Relaxed structures: ZrSnS3Te

In ZrSnS3Te, a fraction x of the Sn atoms was replaced by Nb. Every composition used one cell of 12 atoms with 2 of these sites, and the atoms and the lattice relaxed.

ZrSnS3Te (Cm), relaxed in r2SCAN+D3(BJ) (VASP):
{"group": "Cm", "cell": {"a": 6.479, "b": 3.738, "c": 12.376, "beta": 90.09}, "sites": [["S", "2a", 0.166, 0.5, 0.9831], ["S", "2a", 0.1676, 0.5, 0.5067], ["S", "2a", 0.3324, 0, 0.7512], ["Sn", "2a", 0.4992, 0.5, 0.8669], ["Te", "2a", 0.0008, 0, 0.2426], ["Zr", "2a", 0.334, 0, 0.3996]]}

ZrSnS3Te (Cm), relaxed in rev-vdW-DF2 (VASP):
{"group": "Cm", "cell": {"a": 6.475, "b": 3.746, "c": 12.311, "beta": 90.06}, "sites": [["S", "2a", 0.1673, 0.5, 0.2515], ["S", "2a", 0.3323, 0, 0.4923], ["S", "2a", 0.3341, 0, 0.0131], ["Sn", "2a", 0.0006, 0, 0.1328], ["Te", "2a", 0.4998, 0.5, 0.76], ["Zr", "2a", 0.166, 0.5, 0.6004]]}

Zr2NbSnS6Te2 (Cm), relaxed in rev-vdW-DF2 (VASP):
{"group": "Cm", "cell": {"a": 25.026, "b": 3.681, "c": 6.559, "beta": 105.19}, "sites": [["Nb", "2a", 0.4271, 0.5, 0.919], ["S", "2a", 0.2554, 0, 0.5942], ["S", "2a", 0.2557, 0.5, 0.0965], ["S", "2a", 0.3749, 0, 0.0336], ["S", "2a", 0.3756, 0.5, 0.5613], ["S", "2a", 0.4898, 0, 0.84], ["S", "2a", 0.4931, 0.5, 0.2882], ["Sn", "2a", 0.4395, 0, 0.4351], ["Te", "2a", 0.1188, 0.5, 0.6217], ["Te", "2a", 0.1188, 0, 0.119], ["Zr", "2a", 0.2001, 0.5, 0.3703], ["Zr", "2a", 0.2012, 0, 0.8712]]}

ZrNbS3Te (Cm), relaxed in r2SCAN+D3(BJ) (VASP):
{"group": "Cm", "cell": {"a": 6.176, "b": 3.571, "c": 12.478, "beta": 90.04}, "sites": [["Nb", "2a", 0.0006, 0, 0.1335], ["S", "2a", 0.1673, 0.5, 0.2486], ["S", "2a", 0.3331, 0, 0.4862], ["S", "2a", 0.3336, 0, 0.018], ["Te", "2a", 0.4998, 0.5, 0.7634], ["Zr", "2a", 0.1656, 0.5, 0.6003]]}

ZrNbS3Te (Cm), relaxed in rev-vdW-DF2 (VASP):
{"group": "Cm", "cell": {"a": 6.131, "b": 3.542, "c": 12.492, "beta": 90.01}, "sites": [["Nb", "2a", 0.4997, 0.5, 0.8668], ["S", "2a", 0.1665, 0.5, 0.516], ["S", "2a", 0.1669, 0.5, 0.9845], ["S", "2a", 0.3325, 0, 0.7496], ["Te", "2a", 0.0003, 0, 0.2337], ["Zr", "2a", 0.3341, 0, 0.3994]]}
